Relaxed structures: TaPt5

Hydrostatic pressure was applied to TaPt5. The atoms and the lattice relaxed at each pressure.

TaPt5 (Cmmm), relaxed in r2SCAN-L (VASP):
{"group": "Cmmm", "cell": {"a": 3.967, "b": 11.898, "c": 4.044}, "sites": [["Pt", "2c", 0, 0.5, 0.5], ["Pt", "4i", 0, 0.3417, 0], ["Pt", "4j", 0, 0.1643, 0.5], ["Ta", "2a", 0, 0, 0]]}

TaPt5 (Cmmm), relaxed in r2SCAN+SOC (our DFT code):
{"group": "Cmmm", "cell": {"a": 3.937, "b": 11.824, "c": 4.001}, "sites": [["Pt", "2c", 0, 0.5, 0.5], ["Pt", "4i", 0, 0.3412, 0], ["Pt", "4j", 0, 0.1645, 0.5], ["Ta", "2a", 0, 0, 0]]}

TaPt5 (Cmmm), relaxed in HSE06 (our DFT code):
{"group": "Cmmm", "cell": {"a": 3.92, "b": 11.786, "c": 4.007}, "sites": [["Pt", "2c", 0, 0.5, 0.5], ["Pt", "4i", 0, 0.3418, 0], ["Pt", "4j", 0, 0.1647, 0.5], ["Ta", "2a", 0, 0, 0]]}

TaPt5 (Cmmm), at 2 GPa, relaxed in r2SCAN (our DFT code):
{"group": "Cmmm", "cell": {"a": 3.923, "b": 11.806, "c": 3.998}, "sites": [["Pt", "2c", 0, 0.5, 0.5], ["Pt", "4i", 0, 0.3414, 0], ["Pt", "4j", 0, 0.1646, 0.5], ["Ta", "2a", 0, 0, 0]]}

TaPt5 (Cmmm), at 2 GPa, relaxed in PBEsol (our DFT code):
{"group": "Cmmm", "cell": {"a": 3.905, "b": 11.76, "c": 3.97}, "sites": [["Pt", "2c", 0, 0.5, 0.5], ["Pt", "4i", 0, 0.3406, 0], ["Pt", "4j", 0, 0.1648, 0.5], ["Ta", "2a", 0, 0, 0]]}

TaPt5 (Cmmm), at 2 GPa, relaxed in r2SCAN+SOC (our DFT code):
{"group": "Cmmm", "cell": {"a": 3.927, "b": 11.796, "c": 3.99}, "sites": [["Pt", "2c", 0, 0.5, 0.5], ["Pt", "4i", 0, 0.341, 0], ["Pt", "4j", 0, 0.1646, 0.5], ["Ta", "2a", 0, 0, 0]]}

TaPt5 (Cmmm), at 4 GPa, relaxed in r2SCAN (our DFT code):
{"group": "Cmmm", "cell": {"a": 3.914, "b": 11.78, "c": 3.988}, "sites": [["Pt", "2c", 0, 0.5, 0.5], ["Pt", "4i", 0, 0.3411, 0], ["Pt", "4j", 0, 0.1647, 0.5], ["Ta", "2a", 0, 0, 0]]}

TaPt5 (Cmmm), at 4 GPa, relaxed in PBEsol (our DFT code):
{"group": "Cmmm", "cell": {"a": 3.897, "b": 11.734, "c": 3.96}, "sites": [["Pt", "2c", 0, 0.5, 0.5], ["Pt", "4i", 0, 0.3404, 0], ["Pt", "4j", 0, 0.1649, 0.5], ["Ta", "2a", 0, 0, 0]]}

TaPt5 (Cmmm), at 4 GPa, relaxed in r2SCAN+SOC (our DFT code):
{"group": "Cmmm", "cell": {"a": 3.918, "b": 11.769, "c": 3.98}, "sites": [["Pt", "2c", 0, 0.5, 0.5], ["Pt", "4i", 0, 0.3408, 0], ["Pt", "4j", 0, 0.1647, 0.5], ["Ta", "2a", 0, 0, 0]]}

TaPt5 (Cmmm), at 8 GPa, relaxed in r2SCAN (our DFT code):
{"group": "Cmmm", "cell": {"a": 3.898, "b": 11.73, "c": 3.969}, "sites": [["Pt", "2c", 0, 0.5, 0.5], ["Pt", "4i", 0, 0.3407, 0], ["Pt", "4j", 0, 0.1648, 0.5], ["Ta", "2a", 0, 0, 0]]}

TaPt5 (Cmmm), at 8 GPa, relaxed in PBEsol (our DFT code):
{"group": "Cmmm", "cell": {"a": 3.88, "b": 11.687, "c": 3.942}, "sites": [["Pt", "2c", 0, 0.5, 0.5], ["Pt", "4i", 0, 0.3401, 0], ["Pt", "4j", 0, 0.165, 0.5], ["Ta", "2a", 0, 0, 0]]}

TaPt5 (Cmmm), at 8 GPa, relaxed in r2SCAN-L (VASP):
{"group": "Cmmm", "cell": {"a": 3.929, "b": 11.784, "c": 3.999}, "sites": [["Pt", "2c", 0, 0.5, 0.5], ["Pt", "4i", 0, 0.3408, 0], ["Pt", "4j", 0, 0.1646, 0.5], ["Ta", "2a", 0, 0, 0]]}

TaPt5 (Cmmm), at 8 GPa, relaxed in r2SCAN+SOC (our DFT code):
{"group": "Cmmm", "cell": {"a": 3.901, "b": 11.72, "c": 3.962}, "sites": [["Pt", "2c", 0, 0.5, 0.5], ["Pt", "4i", 0, 0.3404, 0], ["Pt", "4j", 0, 0.1648, 0.5], ["Ta", "2a", 0, 0, 0]]}

TaPt5 (Cmmm), at 8 GPa, relaxed in HSE06 (our DFT code):
{"group": "Cmmm", "cell": {"a": 3.885, "b": 11.687, "c": 3.968}, "sites": [["Pt", "2c", 0, 0.5, 0.5], ["Pt", "4i", 0, 0.341, 0], ["Pt", "4j", 0, 0.1649, 0.5], ["Ta", "2a", 0, 0, 0]]}
